Relaxed structures: H8NC3Cl

A uniaxial stress strained H8NC3Cl along [010]. Positive strain is tensile. The atoms and the rest of the lattice relaxed, so that the only stress is the imposed one.

H8NC3Cl (P21/c), relaxed in r2SCAN:
{"group": "P2_1/c", "cell": {"a": 5.258, "b": 14.985, "c": 7.563, "beta": 123.78}, "sites": [["C", "4e", 0.1968, 0.003, 0.7995], ["C", "4e", 0.3091, 0.0791, 0.96], ["C", "4e", 0.3434, 0.5848, 0.4114], ["Cl", "4e", 0.4933, 0.1547, 0.5336], ["H", "4e", 0.0013, 0.1606, 0.3437], ["H", "4e", 0.0524, 0.0014, 0.2905], ["H", "4e", 0.2069, 0.1419, 0.8771], ["H", "4e", 0.2382, 0.0678, 0.0697], ["H", "4e", 0.2594, 0.0171, 0.6863], ["H", "4e", 0.2717, 0.6031, 0.5174], ["H", "4e", 0.3152, 0.6488, 0.1529], ["H", "4e", 0.3203, 0.7195, 0.3246], ["N", "4e", 0.2362, 0.6579, 0.2509]]}

H8NC3Cl (P21/c), relaxed in PBEsol:
{"group": "P2_1/c", "cell": {"a": 5.199, "b": 14.884, "c": 7.562, "beta": 123.66}, "sites": [["C", "4e", 0.1969, 0.0033, 0.7988], ["C", "4e", 0.31, 0.0803, 0.9571], ["C", "4e", 0.3394, 0.5851, 0.4117], ["Cl", "4e", 0.4971, 0.155, 0.5267], ["H", "4e", 0.0128, 0.1616, 0.3419], ["H", "4e", 0.0579, 0.0002, 0.2946], ["H", "4e", 0.2089, 0.1441, 0.8722], ["H", "4e", 0.2337, 0.0705, 0.0665], ["H", "4e", 0.2634, 0.6017, 0.5186], ["H", "4e", 0.2646, 0.0165, 0.6857], ["H", "4e", 0.3138, 0.6512, 0.1551], ["H", "4e", 0.3165, 0.722, 0.331], ["N", "4e", 0.2312, 0.6592, 0.2544]]}

H8NC3Cl (P21/c), relaxed in r2SCAN+D3(BJ)-ATM:
{"group": "P2_1/c", "cell": {"a": 5.206, "b": 14.846, "c": 7.432, "beta": 123.3}, "sites": [["C", "4e", 0.1948, 0.0039, 0.7992], ["C", "4e", 0.3126, 0.0808, 0.9617], ["C", "4e", 0.3385, 0.585, 0.4114], ["Cl", "4e", 0.4985, 0.6526, 0.9595], ["H", "4e", 0.0121, 0.1605, 0.3461], ["H", "4e", 0.0556, 0.5005, 0.7897], ["H", "4e", 0.2129, 0.1444, 0.8784], ["H", "4e", 0.2424, 0.0704, 0.0747], ["H", "4e", 0.2568, 0.0174, 0.6828], ["H", "4e", 0.2672, 0.6027, 0.5205], ["H", "4e", 0.3049, 0.6493, 0.1473], ["H", "4e", 0.3097, 0.7208, 0.3214], ["N", "4e", 0.2265, 0.6585, 0.248]]}

H8NC3Cl (P21/c), -1.2% uniaxial strain along [010], relaxed in r2SCAN:
{"group": "P2_1/c", "cell": {"a": 5.288, "b": 14.795, "c": 7.564, "beta": 123.75}, "sites": [["C", "4e", 0.1989, 0.0047, 0.7997], ["C", "4e", 0.3166, 0.0816, 0.9608], ["C", "4e", 0.3377, 0.5849, 0.4105], ["Cl", "4e", 0.4994, 0.1532, 0.5322], ["H", "4e", 0.0103, 0.1604, 0.3447], ["H", "4e", 0.049, 0.5019, 0.7899], ["H", "4e", 0.2209, 0.1457, 0.8786], ["H", "4e", 0.245, 0.0716, 0.0704], ["H", "4e", 0.2619, 0.0178, 0.6864], ["H", "4e", 0.2646, 0.6024, 0.5161], ["H", "4e", 0.3036, 0.6494, 0.1503], ["H", "4e", 0.308, 0.7211, 0.3217], ["N", "4e", 0.2259, 0.6585, 0.2487]]}

H8NC3Cl (P21/c), -1.2% uniaxial strain along [010], relaxed in PBEsol:
{"group": "P2_1/c", "cell": {"a": 5.212, "b": 14.7, "c": 7.606, "beta": 123.64}, "sites": [["C", "4e", 0.1989, 0.0043, 0.799], ["C", "4e", 0.3126, 0.0818, 0.9577], ["C", "4e", 0.3376, 0.5857, 0.41], ["Cl", "4e", 0.4972, 0.1533, 0.5254], ["H", "4e", 0.0145, 0.162, 0.3436], ["H", "4e", 0.0553, 0.5015, 0.7949], ["H", "4e", 0.2151, 0.1468, 0.8744], ["H", "4e", 0.2339, 0.0719, 0.0651], ["H", "4e", 0.259, 0.6024, 0.5148], ["H", "4e", 0.2688, 0.0177, 0.6878], ["H", "4e", 0.3121, 0.6516, 0.1542], ["H", "4e", 0.3131, 0.7239, 0.3278], ["N", "4e", 0.2289, 0.6601, 0.2523]]}

H8NC3Cl (P21/c), -1.2% uniaxial strain along [010], relaxed in r2SCAN+D3(BJ)-ATM:
{"group": "P2_1/c", "cell": {"a": 5.234, "b": 14.667, "c": 7.45, "beta": 123.35}, "sites": [["C", "4e", 0.1965, 0.0051, 0.7995], ["C", "4e", 0.3166, 0.0824, 0.963], ["C", "4e", 0.3359, 0.5854, 0.4098], ["Cl", "4e", 0.497, 0.6513, 0.9607], ["H", "4e", 0.0157, 0.1605, 0.3484], ["H", "4e", 0.0527, 0.5025, 0.7893], ["H", "4e", 0.2205, 0.1472, 0.8809], ["H", "4e", 0.2461, 0.0721, 0.0754], ["H", "4e", 0.2588, 0.0186, 0.6837], ["H", "4e", 0.264, 0.6033, 0.5182], ["H", "4e", 0.2999, 0.6495, 0.1448], ["H", "4e", 0.3037, 0.7224, 0.3174], ["N", "4e", 0.2218, 0.6591, 0.2451]]}

H8NC3Cl (P21/c), +1.2% uniaxial strain along [010], relaxed in r2SCAN:
{"group": "P2_1/c", "cell": {"a": 5.24, "b": 15.155, "c": 7.497, "beta": 123.51}, "sites": [["C", "4e", 0.1969, 0.0026, 0.799], ["C", "4e", 0.3119, 0.0793, 0.9566], ["C", "4e", 0.3405, 0.5838, 0.4152], ["Cl", "4e", 0.4983, 0.1557, 0.5312], ["H", "4e", 0.0064, 0.1602, 0.337], ["H", "4e", 0.0525, 0.001, 0.2906], ["H", "4e", 0.2118, 0.1409, 0.8704], ["H", "4e", 0.2406, 0.0705, 0.0682], ["H", "4e", 0.2598, 0.0143, 0.6837], ["H", "4e", 0.2682, 0.5999, 0.5232], ["H", "4e", 0.3092, 0.6498, 0.1566], ["H", "4e", 0.3154, 0.718, 0.3328], ["N", "4e", 0.2313, 0.6575, 0.2568]]}

H8NC3Cl (P21/c), +1.2% uniaxial strain along [010], relaxed in PBEsol:
{"group": "P2_1/c", "cell": {"a": 5.182, "b": 15.057, "c": 7.532, "beta": 123.72}, "sites": [["C", "4e", 0.1951, 0.0019, 0.7983], ["C", "4e", 0.3068, 0.0791, 0.9545], ["C", "4e", 0.3414, 0.5848, 0.4145], ["Cl", "4e", 0.4972, 0.156, 0.5257], ["H", "4e", 0.011, 0.1617, 0.338], ["H", "4e", 0.0606, 0.0022, 0.2952], ["H", "4e", 0.2022, 0.1415, 0.8668], ["H", "4e", 0.2315, 0.0699, 0.0651], ["H", "4e", 0.2617, 0.0143, 0.6838], ["H", "4e", 0.2666, 0.6007, 0.523], ["H", "4e", 0.3162, 0.6516, 0.1586], ["H", "4e", 0.3205, 0.7208, 0.3369], ["N", "4e", 0.2341, 0.659, 0.2588]]}

H8NC3Cl (P21/c), +1.2% uniaxial strain along [010], relaxed in r2SCAN+D3(BJ)-ATM:
{"group": "P2_1/c", "cell": {"a": 5.18, "b": 15.023, "c": 7.371, "beta": 123.01}, "sites": [["C", "4e", 0.1942, 0.0037, 0.7989], ["C", "4e", 0.3142, 0.0804, 0.9601], ["C", "4e", 0.3363, 0.5839, 0.4138], ["Cl", "4e", 0.4938, 0.6541, 0.9591], ["H", "4e", 0.0165, 0.1595, 0.3418], ["H", "4e", 0.0567, 0.5009, 0.7894], ["H", "4e", 0.2154, 0.1431, 0.8748], ["H", "4e", 0.2443, 0.0715, 0.075], ["H", "4e", 0.2563, 0.0156, 0.6807], ["H", "4e", 0.2651, 0.6002, 0.525], ["H", "4e", 0.3004, 0.6495, 0.1491], ["H", "4e", 0.3058, 0.7188, 0.3267], ["N", "4e", 0.2226, 0.6575, 0.2519]]}

H8NC3Cl (P21/c), +2.4% uniaxial strain along [010], relaxed in r2SCAN:
{"group": "P2_1/c", "cell": {"a": 5.219, "b": 15.334, "c": 7.467, "beta": 123.44}, "sites": [["C", "4e", 0.1957, 0.0014, 0.7987], ["C", "4e", 0.3091, 0.078, 0.9547], ["C", "4e", 0.3424, 0.5834, 0.4176], ["Cl", "4e", 0.4972, 0.157, 0.5302], ["H", "4e", 0.0038, 0.1601, 0.3331], ["H", "4e", 0.0544, 0.0026, 0.2908], ["H", "4e", 0.2063, 0.1384, 0.8664], ["H", "4e", 0.2385, 0.0697, 0.0673], ["H", "4e", 0.2581, 0.0126, 0.6824], ["H", "4e", 0.2709, 0.5988, 0.5269], ["H", "4e", 0.3124, 0.65, 0.16], ["H", "4e", 0.3199, 0.7165, 0.3385], ["N", "4e", 0.2346, 0.657, 0.261]]}

H8NC3Cl (P21/c), +2.4% uniaxial strain along [010], relaxed in PBEsol:
{"group": "P2_1/c", "cell": {"a": 5.167, "b": 15.236, "c": 7.504, "beta": 123.8}, "sites": [["C", "4e", 0.1931, 0.0006, 0.798], ["C", "4e", 0.3036, 0.0777, 0.9526], ["C", "4e", 0.3436, 0.5845, 0.4172], ["Cl", "4e", 0.4968, 0.1573, 0.5247], ["H", "4e", 0.0088, 0.1617, 0.3344], ["H", "4e", 0.0633, 0.0042, 0.2952], ["H", "4e", 0.1952, 0.1388, 0.8625], ["H", "4e", 0.2301, 0.0689, 0.0648], ["H", "4e", 0.2581, 0.0124, 0.6821], ["H", "4e", 0.2708, 0.5998, 0.5273], ["H", "4e", 0.3187, 0.6518, 0.1617], ["H", "4e", 0.3247, 0.7194, 0.3424], ["N", "4e", 0.2371, 0.6585, 0.2628]]}

H8NC3Cl (P21/c), +2.4% uniaxial strain along [010], relaxed in r2SCAN+D3(BJ)-ATM:
{"group": "P2_1/c", "cell": {"a": 5.154, "b": 15.201, "c": 7.348, "beta": 122.77}, "sites": [["C", "4e", 0.1944, 0.0018, 0.7986], ["C", "4e", 0.3094, 0.0789, 0.956], ["C", "4e", 0.3405, 0.5838, 0.4178], ["Cl", "4e", 0.4996, 0.1551, 0.5364], ["H", "4e", 0.008, 0.1606, 0.3346], ["H", "4e", 0.057, 0.002, 0.29], ["H", "4e", 0.2072, 0.14, 0.8675], ["H", "4e", 0.2386, 0.0707, 0.0713], ["H", "4e", 0.2574, 0.0129, 0.68], ["H", "4e", 0.2688, 0.5992, 0.5297], ["H", "4e", 0.3102, 0.6505, 0.1564], ["H", "4e", 0.3165, 0.718, 0.3366], ["N", "4e", 0.2315, 0.6578, 0.2594]]}

H8NC3Cl (P21/c), +2.4% uniaxial strain along [010], other dimensions held, relaxed in r2SCAN:
{"group": "P2_1/c", "cell": {"a": 5.263, "b": 15.334, "c": 7.538, "beta": 123.7}, "sites": [["C", "4e", 0.1968, 0.0019, 0.7997], ["C", "4e", 0.3108, 0.078, 0.9561], ["C", "4e", 0.3425, 0.5833, 0.4165], ["Cl", "4e", 0.4965, 0.1577, 0.5273], ["H", "4e", 0.003, 0.1596, 0.3337], ["H", "4e", 0.0519, 0.002, 0.2895], ["H", "4e", 0.2089, 0.1387, 0.8695], ["H", "4e", 0.2412, 0.0692, 0.0677], ["H", "4e", 0.2581, 0.0135, 0.6845], ["H", "4e", 0.2717, 0.599, 0.5245], ["H", "4e", 0.3113, 0.6494, 0.1599], ["H", "4e", 0.3186, 0.7161, 0.3366], ["N", "4e", 0.2341, 0.6565, 0.2598]]}

H8NC3Cl (P21/c), +2.4% uniaxial strain along [010], other dimensions held, relaxed in PBEsol:
{"group": "P2_1/c", "cell": {"a": 5.198, "b": 15.236, "c": 7.562, "beta": 123.66}, "sites": [["C", "4e", 0.1958, 0.0019, 0.7996], ["C", "4e", 0.308, 0.0781, 0.9557], ["C", "4e", 0.3415, 0.5839, 0.4148], ["Cl", "4e", 0.4968, 0.1587, 0.5233], ["H", "4e", 0.0099, 0.1605, 0.3357], ["H", "4e", 0.0589, 0.002, 0.2929], ["H", "4e", 0.2035, 0.1399, 0.8689], ["H", "4e", 0.234, 0.0688, 0.0665], ["H", "4e", 0.2613, 0.0143, 0.6851], ["H", "4e", 0.2678, 0.5995, 0.5233], ["H", "4e", 0.3157, 0.6508, 0.1599], ["H", "4e", 0.3205, 0.7184, 0.3386], ["N", "4e", 0.2342, 0.6574, 0.2603]]}

H8NC3Cl (P21/c), +2.4% uniaxial strain along [010], other dimensions held, relaxed in r2SCAN+D3(BJ)-ATM:
{"group": "P2_1/c", "cell": {"a": 5.207, "b": 15.201, "c": 7.425, "beta": 123.22}, "sites": [["C", "4e", 0.1955, 0.0021, 0.7989], ["C", "4e", 0.3107, 0.0789, 0.9568], ["C", "4e", 0.3408, 0.5837, 0.4164], ["Cl", "4e", 0.4991, 0.1556, 0.534], ["H", "4e", 0.0071, 0.1602, 0.3359], ["H", "4e", 0.0546, 0.0016, 0.2901], ["H", "4e", 0.2091, 0.1402, 0.8696], ["H", "4e", 0.2405, 0.0702, 0.0705], ["H", "4e", 0.2577, 0.0137, 0.6818], ["H", "4e", 0.2698, 0.5995, 0.5268], ["H", "4e", 0.309, 0.65, 0.1561], ["H", "4e", 0.3158, 0.7177, 0.3345], ["N", "4e", 0.2312, 0.6574, 0.2579]]}
